Relaxed structures: KNiRhCl6

The Ni and Rh atoms of KNiRhCl6 were arranged in different patterns on the sites that they share. All patterns used one cell of 18 atoms with 4 of these sites, and the atoms and the lattice relaxed.

KNiRhCl6 (P312), spin-polarized, relaxed in PBEsol (VASP):
{"group": "P312", "cell": {"a": 6.069, "c": 7.016}, "sites": [["Cl", "6l", 0.3643, 0.0046, 0.3138], ["K", "1a", 0, 0, 0], ["Ni", "1d", "1/3", "2/3", 0.5], ["Rh", "1f", "2/3", "1/3", 0.5]]}
